Relaxed structures: CdZn6S7

In CdZn6S7, one Zn atom in 18 (site 2 of 6) was replaced by B, Hg or Bi. All runs used one cell of 42 atoms, in which the atoms and the lattice relaxed.

CdZn6S7 (started in R3m), relaxed in SG4 (VASP):
{"group": "Cm", "cell": {"a": 6.626, "b": 3.825, "c": 22.136, "beta": 95.73}, "sites": [["Cd", "2a", 0.4991, 0.5, 0.997], ["S", "2a", 0.0347, 0.5, 0.604], ["S", "2a", 0.1079, 0, 0.3251], ["S", "2a", 0.1823, 0.5, 0.0468], ["S", "2a", 0.2481, 0, 0.7435], ["S", "2a", 0.3215, 0.5, 0.4645], ["S", "2a", 0.3949, 0, 0.1856], ["S", "2a", 0.4615, 0.5, 0.8832], ["Zn", "2a", 0.07, 0.5, 0.7092], ["Zn", "2a", 0.1434, 0, 0.4303], ["Zn", "2a", 0.2168, 0.5, 0.1516], ["Zn", "2a", 0.2834, 0, 0.8487], ["Zn", "2a", 0.3566, 0.5, 0.5698], ["Zn", "2a", 0.4297, 0, 0.2908]]}

CdZn6S7 (R3m), relaxed in r2SCAN+D4 (our DFT code):
{"group": "R3m", "cell": {"a": 3.835, "c": 66.279}, "sites": [["Cd", "3a", 0, 0, 0.999], ["S", "3a", 0, 0, 0.1084], ["S", "3a", 0, 0, 0.2478], ["S", "3a", 0, 0, 0.3952], ["S", "3a", 0, 0, 0.5347], ["S", "3a", 0, 0, 0.6823], ["S", "3a", 0, 0, 0.8215], ["S", "3a", 0, 0, 0.961], ["Zn", "3a", 0, 0, 0.1434], ["Zn", "3a", 0, 0, 0.2829], ["Zn", "3a", 0, 0, 0.4303], ["Zn", "3a", 0, 0, 0.5697], ["Zn", "3a", 0, 0, 0.7172], ["Zn", "3a", 0, 0, 0.8566]]}

B substituting for Zn (site 2 of 6) in CdZn6S7 (R3m), 1 in 18, relaxed in r2SCAN (our DFT code):
42
Lattice="0.0021 -6.6503 -0.0006 5.7626 -3.327 -0.0011 -1.9241 1.1109 21.934" pbc="T T T"
S 1.921 -5.541 0.992
S -0.003 -2.214 0.974
S 3.84 -2.218 0.992
Zn 1.922 -5.541 3.309
Zn -0.002 -2.215 3.297
Zn 3.84 -2.219 3.309
S 0.001 -4.431 4.073
S 3.843 -4.435 4.08
S 1.918 -1.11 4.073
Zn 0 -4.432 6.396
Zn 3.842 -4.435 6.407
Zn 1.919 -1.109 6.396
S 3.842 -6.656 7.177
S 0.006 -6.647 7.177
S 1.918 -3.324 7.177
Zn 3.843 -6.666 9.498
Zn 0.014 -6.643 9.499
Zn 1.909 -3.319 9.498
S 1.943 -5.531 10.28
S -0.018 -2.206 10.279
S 3.842 -2.241 10.28
Zn 1.925 -5.541 12.601
Zn -0.001 -2.216 12.6
Zn 3.842 -2.221 12.601
S 0.002 -4.434 13.294
S 1.921 -1.11 13.294
S 3.844 -4.436 13.535
B 3.847 -4.437 15.51
Zn 0.001 -4.427 15.624
Zn 1.915 -1.112 15.624
S 3.841 -6.315 16.145
S 2.211 -3.493 16.145
S -0.293 -0.167 16.147
Zn 3.838 -6.583 18.513
Zn 1.971 -3.355 18.51
Zn -0.062 -0.031 18.514
S 3.839 -8.818 19.263
S 1.876 -5.563 19.263
S 0.037 -2.238 19.267
Cd 3.838 -8.856 21.804
Cd 1.909 -5.544 21.805
Cd 0 -2.216 21.808

B substituting for Zn (site 2 of 6) in CdZn6S7 (R3m), 1 in 18, relaxed in PBEsol (our DFT code):
42
Lattice="0.0013 -6.6064 -0.0004 5.7233 -3.3044 -0.0009 -1.9102 1.1029 21.7828" pbc="T T T"
S 1.908 -5.505 0.978
S -0.003 -2.2 0.958
S 3.814 -2.203 0.978
Zn 1.909 -5.504 3.283
Zn -0.002 -2.201 3.268
Zn 3.815 -2.204 3.283
S 0.001 -4.402 4.039
S 3.818 -4.406 4.047
S 1.905 -1.102 4.039
Zn 0 -4.402 6.349
Zn 1.906 -1.102 6.349
Zn 3.816 -4.405 6.362
S 0.005 -6.603 7.125
S 3.815 -6.612 7.125
S 1.904 -3.301 7.125
Zn 0.015 -6.598 9.435
Zn 3.816 -6.623 9.434
Zn 1.895 -3.296 9.434
S 1.929 -5.494 10.209
S -0.019 -2.191 10.208
S 3.816 -2.226 10.209
Zn 1.914 -5.503 12.518
Zn -0.005 -2.199 12.517
Zn 3.815 -2.209 12.518
S 0.001 -4.404 13.204
S 1.908 -1.102 13.204
S 3.817 -4.405 13.446
B 3.818 -4.406 15.409
Zn 0 -4.4 15.52
Zn 1.904 -1.102 15.52
S 3.814 -6.276 16.038
S 2.193 -3.468 16.038
S -0.288 -0.164 16.039
Zn 3.814 -6.542 18.39
Zn 1.959 -3.333 18.389
Zn -0.058 -0.03 18.391
S 3.814 -8.76 19.135
S 1.865 -5.528 19.136
S 0.039 -2.224 19.138
Cd 3.813 -8.798 21.653
Cd 1.897 -5.508 21.653
Cd 0.002 -2.203 21.655

B substituting for Zn (site 2 of 6) in CdZn6S7 (R3m), 1 in 18, relaxed in r2SCAN+D4 (our DFT code):
42
Lattice="0.0037 -6.6223 -0.0009 5.7406 -3.3144 -0.0017 -1.9185 1.1077 21.8509" pbc="T T T"
S 1.914 -5.518 0.988
S -0.005 -2.204 0.972
S 3.824 -2.208 0.988
Zn 1.915 -5.518 3.297
Zn -0.004 -2.205 3.285
Zn 3.825 -2.21 3.297
S 0.001 -4.412 4.058
S 3.828 -4.417 4.066
S 1.91 -1.105 4.058
Zn 0.001 -4.413 6.373
Zn 3.828 -4.417 6.384
Zn 1.911 -1.104 6.373
S 0.007 -6.619 7.151
S 3.828 -6.629 7.151
S 1.911 -3.31 7.151
Zn 0.017 -6.614 9.465
Zn 3.829 -6.64 9.464
Zn 1.902 -3.305 9.464
S 1.937 -5.509 10.243
S -0.017 -2.197 10.241
S 3.828 -2.233 10.243
Zn 1.92 -5.518 12.556
Zn -0.001 -2.206 12.553
Zn 3.828 -2.214 12.556
S 0.004 -4.416 13.246
S 1.915 -1.106 13.246
S 3.832 -4.419 13.479
B 3.836 -4.422 15.447
Zn 0.002 -4.406 15.57
Zn 1.906 -1.109 15.57
S 3.827 -6.292 16.081
S 2.2 -3.477 16.081
S -0.289 -0.164 16.083
Zn 3.821 -6.554 18.439
Zn 1.958 -3.337 18.433
Zn -0.065 -0.028 18.441
S 3.822 -8.78 19.184
S 1.867 -5.538 19.185
S 0.034 -2.226 19.191
Cd 3.822 -8.818 21.715
Cd 1.899 -5.519 21.716
Cd -0.004 -2.204 21.721

Hg substituting for Zn (site 2 of 6) in CdZn6S7 (R3m), 1 in 18, relaxed in r2SCAN (our DFT code):
42
Lattice="0 -6.7 0 5.8023 -3.35 -0.0001 -1.9344 1.1168 22.2614" pbc="T T T"
S 1.934 -5.584 1.053
S 0 -2.234 1.068
S 3.868 -2.233 1.053
Zn 3.868 -8.932 3.378
Zn 1.933 -5.584 3.378
Zn 0.001 -2.234 3.389
S 1.936 -7.816 4.129
S 0 -4.468 4.129
S 3.867 -4.466 4.125
Zn 1.935 -7.816 6.463
Zn 0 -4.468 6.463
Zn 3.867 -4.466 6.456
S 3.869 -6.697 7.212
S 1.936 -3.351 7.212
S -0.002 -0.002 7.212
Zn 3.868 -6.693 9.544
Zn 1.94 -3.353 9.544
Zn -0.006 -0.004 9.544
S 3.868 -8.921 10.295
S 1.923 -5.589 10.296
S 0.01 -2.239 10.296
Zn 3.868 -8.907 12.63
Zn 1.911 -5.597 12.63
Zn 0.023 -2.247 12.63
S 3.868 -4.467 13.261
S 0 -4.467 13.434
S 1.934 -1.117 13.434
Zn 0 -4.467 15.776
Hg 3.868 -4.467 15.792
Zn 1.934 -1.117 15.776
S 3.868 -6.858 16.628
S 0.137 -6.621 16.628
S 1.797 -3.271 16.628
Zn 0.02 -6.688 18.954
Zn 3.868 -6.724 18.954
Zn 1.913 -3.338 18.954
S 1.951 -5.573 19.708
S 3.868 -2.253 19.708
S -0.018 -2.223 19.708
Cd 1.939 -5.58 22.237
Cd -0.005 -2.23 22.237
Cd 3.868 -2.24 22.237

Hg substituting for Zn (site 2 of 6) in CdZn6S7 (R3m), 1 in 18, relaxed in PBEsol (our DFT code):
42
Lattice="0 -6.6564 -0.0001 5.7646 -3.3282 -0.0002 -1.922 1.1096 22.105" pbc="T T T"
S 1.921 -5.547 1.039
S 3.843 -2.218 1.039
S 0 -2.219 1.054
Zn 3.843 -8.874 3.349
Zn 1.921 -5.547 3.349
Zn 0.001 -2.219 3.361
S 1.923 -7.765 4.095
S 0 -4.439 4.095
S 3.841 -4.437 4.09
Zn 1.922 -7.765 6.415
Zn 0 -4.439 6.415
Zn 3.842 -4.437 6.408
S 3.843 -6.653 7.158
S 1.923 -3.329 7.159
S -0.002 -0.002 7.159
Zn 3.843 -6.649 9.478
Zn 1.927 -3.332 9.478
Zn -0.006 -0.004 9.478
S 3.843 -8.863 10.223
S 1.911 -5.553 10.223
S 0.01 -2.224 10.223
Zn 3.843 -8.848 12.544
Zn 1.898 -5.56 12.544
Zn 0.023 -2.232 12.545
S 3.843 -4.437 13.173
S 0 -4.437 13.341
S 1.921 -1.109 13.341
Zn 0 -4.437 15.668
Hg 3.843 -4.437 15.683
Zn 1.921 -1.109 15.668
S 3.843 -6.808 16.514
S 0.131 -6.58 16.514
S 1.79 -3.252 16.514
Zn 3.843 -6.678 18.827
Zn 0.019 -6.645 18.828
Zn 1.902 -3.317 18.827
S 1.938 -5.537 19.574
S -0.017 -2.209 19.574
S 3.843 -2.238 19.574
Cd 1.926 -5.543 22.078
Cd -0.006 -2.215 22.078
Cd 3.842 -2.225 22.078

Hg substituting for Zn (site 2 of 6) in CdZn6S7 (R3m), 1 in 18, relaxed in SG4 (VASP):
42
Lattice="0.0001 -6.6556 -0.0001 5.7641 -3.3279 -0.0002 -1.922 1.1097 22.1128" pbc="T T T"
S 1.921 -5.546 1.047
S 3.843 -2.218 1.047
S 0.001 -2.219 1.064
Zn 3.84 -8.872 3.358
Zn 1.918 -5.545 3.358
Zn -0.002 -2.217 3.371
S 1.921 -7.762 4.103
S -0.002 -4.438 4.103
S 3.838 -4.435 4.098
Zn 1.92 -7.763 6.423
Zn -0.002 -4.437 6.423
Zn 3.839 -4.435 6.416
S 3.841 -6.651 7.163
S 1.921 -3.327 7.164
S -0.004 -0.001 7.164
Zn 3.845 -6.648 9.482
Zn 1.93 -3.333 9.482
Zn -0.005 -0.006 9.482
S 3.844 -8.863 10.225
S 1.913 -5.553 10.225
S 0.012 -2.225 10.226
Zn 3.843 -8.847 12.545
Zn 1.898 -5.561 12.545
Zn 0.024 -2.232 12.546
S 3.843 -4.437 13.171
S 0.001 -4.437 13.342
S 1.922 -1.11 13.342
Zn 0.001 -4.437 15.667
Hg 3.843 -4.437 15.684
Zn 1.922 -1.11 15.667
S 3.843 -6.81 16.517
S 0.134 -6.579 16.517
S 1.788 -3.251 16.517
Zn 3.843 -6.678 18.829
Zn 0.02 -6.645 18.829
Zn 1.903 -3.317 18.829
S 1.939 -5.537 19.576
S -0.016 -2.209 19.575
S 3.843 -2.239 19.576
Cd 1.927 -5.542 22.084
Cd -0.006 -2.215 22.083
Cd 3.842 -2.225 22.084

Hg substituting for Zn (site 2 of 6) in CdZn6S7 (R3m), 1 in 18, relaxed in r2SCAN+D4 (our DFT code):
42
Lattice="0 -6.6735 0 5.7794 -3.3367 -0.0001 -1.9267 1.1124 22.1825" pbc="T T T"
S 1.926 -5.561 1.052
S 0 -2.225 1.067
S 3.853 -2.224 1.052
Zn 3.853 -8.897 3.368
Zn 1.926 -5.562 3.368
Zn 0.001 -2.225 3.38
S 1.928 -7.785 4.116
S 0 -4.451 4.116
S 3.851 -4.448 4.111
Zn 1.927 -7.785 6.441
Zn 0 -4.45 6.441
Zn 3.852 -4.448 6.434
S 3.853 -6.67 7.187
S 1.928 -3.338 7.187
S -0.002 -0.002 7.187
Zn 3.853 -6.666 9.511
Zn 1.933 -3.34 9.511
Zn -0.007 -0.004 9.511
S 3.853 -8.885 10.259
S 1.916 -5.567 10.259
S 0.011 -2.231 10.259
Zn 3.853 -8.871 12.585
Zn 1.903 -5.575 12.585
Zn 0.023 -2.238 12.585
S 3.853 -4.449 13.213
S 0 -4.449 13.386
S 1.926 -1.112 13.386
Zn 0 -4.449 15.717
Hg 3.853 -4.449 15.736
Zn 1.926 -1.112 15.717
S 3.853 -6.832 16.569
S 0.137 -6.594 16.569
S 1.789 -3.257 16.569
Zn 0.02 -6.662 18.886
Zn 3.853 -6.697 18.886
Zn 1.906 -3.325 18.886
S 1.944 -5.551 19.636
S -0.018 -2.214 19.637
S 3.853 -2.245 19.636
Cd 1.932 -5.557 22.155
Cd -0.006 -2.221 22.155
Cd 3.852 -2.231 22.155

Bi substituting for Zn (site 2 of 6) in CdZn6S7 (R3m), 1 in 18, spin-polarized, relaxed in r2SCAN (our DFT code):
42
Lattice="0.0001 -6.7364 -0.0004 5.8341 -3.3683 -0.0009 -1.9472 1.1242 22.3308" pbc="T T T"
Cd 3.898 -6.729 0.011
Cd 1.933 -3.361 0.013
Cd 5.832 -3.379 0.011
S 1.943 -5.613 1.061
S -0.002 -2.245 1.091
S 3.888 -2.244 1.061
Zn 3.889 -8.981 3.393
Zn 1.944 -5.614 3.394
Zn 0 -2.246 3.416
S 1.947 -7.858 4.131
S 0 -4.494 4.131
S 3.886 -4.489 4.126
Zn 1.948 -7.859 6.47
Zn 0.001 -4.494 6.471
Zn 3.889 -4.491 6.464
S 3.892 -6.734 7.202
S 1.947 -3.369 7.203
S -0.001 -0.003 7.203
Zn 3.891 -6.729 9.541
Zn 1.954 -3.373 9.542
Zn -0.006 -0.006 9.542
S 3.891 -8.971 10.274
S 1.936 -5.621 10.275
S 0.013 -2.253 10.275
Zn 1.975 -5.598 12.612
Zn 3.891 -2.279 12.612
Zn -0.027 -2.23 12.612
S 3.892 -4.492 13.309
S 0.001 -4.492 13.374
S 1.946 -1.124 13.374
Zn -0.004 -4.489 15.666
Zn 1.941 -1.121 15.666
Bi 3.884 -4.488 16.429
S 3.885 -7.174 16.712
S 0.377 -6.514 16.712
S 1.558 -3.145 16.715
Zn 3.884 -6.787 19.054
Zn 0.042 -6.707 19.055
Zn 1.892 -3.338 19.056
S 1.974 -5.591 19.804
S 3.884 -2.283 19.804
S -0.04 -2.222 19.806

Bi substituting for Zn (site 2 of 6) in CdZn6S7 (R3m), 1 in 18, spin-polarized, relaxed in PBEsol (our DFT code):
42
Lattice="-0.0001 -6.6906 -0.0001 5.7941 -3.3452 -0.0002 -1.9321 1.1155 22.1635" pbc="T T T"
Cd 3.873 -6.685 0.005
Cd 1.922 -3.34 0.006
Cd 0 -0.012 0.006
S 1.931 -5.576 1.047
S 3.863 -2.23 1.047
S 0.001 -2.231 1.074
Zn 3.862 -8.92 3.363
Zn 1.931 -5.576 3.363
Zn 0 -2.23 3.384
S 1.934 -7.804 4.096
S 0 -4.463 4.096
S 3.86 -4.459 4.092
Zn 1.933 -7.805 6.42
Zn 0 -4.462 6.421
Zn 3.861 -4.459 6.416
S 3.864 -6.688 7.149
S 1.932 -3.345 7.15
S -0.002 -0.002 7.15
Zn 3.862 -6.683 9.474
Zn 1.936 -3.348 9.474
Zn -0.007 -0.003 9.474
S 3.862 -8.912 10.203
S 1.923 -5.579 10.203
S 0.007 -2.234 10.204
Zn 1.961 -5.557 12.525
Zn 3.862 -2.265 12.525
Zn -0.031 -2.212 12.526
S -0.001 -4.46 13.266
S 3.862 -4.46 13.255
S 1.931 -1.115 13.266
Zn -0.001 -4.46 15.543
Zn 1.931 -1.115 15.543
Bi 3.862 -4.46 16.318
S 3.862 -7.136 16.59
S 0.385 -6.467 16.59
S 1.545 -3.122 16.59
Zn 0.034 -6.67 18.914
Zn 3.862 -6.73 18.913
Zn 1.896 -3.325 18.914
S 1.959 -5.559 19.656
S 3.862 -2.263 19.656
S -0.029 -2.213 19.656

Bi substituting for Zn (site 2 of 6) in CdZn6S7 (R3m), 1 in 18, spin-polarized, relaxed in r2SCAN+D4 (our DFT code):
42
Lattice="0 -6.7099 0.0003 5.8109 -3.3549 0.0007 -1.9351 1.1172 22.2474" pbc="T T T"
Cd 3.887 -6.704 0.009
Cd 1.929 -3.35 0.008
Cd 0.001 -0.014 0.009
S 1.938 -5.593 1.06
S 0.002 -2.238 1.09
S 3.875 -2.237 1.06
Zn 3.874 -8.946 3.384
Zn 1.937 -5.592 3.384
Zn 0.001 -2.237 3.406
S 1.94 -7.827 4.118
S 0 -4.477 4.118
S 3.871 -4.472 4.114
Zn 1.939 -7.827 6.449
Zn 0 -4.475 6.449
Zn 3.872 -4.472 6.443
S 3.875 -6.707 7.178
S 1.937 -3.355 7.178
S -0.002 -0.002 7.178
Zn 3.873 -6.701 9.509
Zn 1.943 -3.358 9.508
Zn -0.009 -0.004 9.508
S 3.873 -8.934 10.238
S 1.926 -5.597 10.238
S 0.009 -2.242 10.239
Zn 1.965 -5.574 12.567
Zn 3.872 -2.27 12.567
Zn -0.03 -2.219 12.568
S -0.001 -4.473 13.32
S 3.872 -4.472 13.273
S 1.936 -1.117 13.32
Zn 0.003 -4.475 15.602
Zn 1.94 -1.119 15.602
Bi 3.878 -4.476 16.377
S 1.556 -3.135 16.648
S 3.877 -7.156 16.652
S 0.388 -6.489 16.651
Zn 3.877 -6.765 18.984
Zn 0.05 -6.685 18.984
Zn 1.894 -3.33 18.981
S 1.975 -5.573 19.73
S 3.877 -2.279 19.73
S -0.031 -2.219 19.729
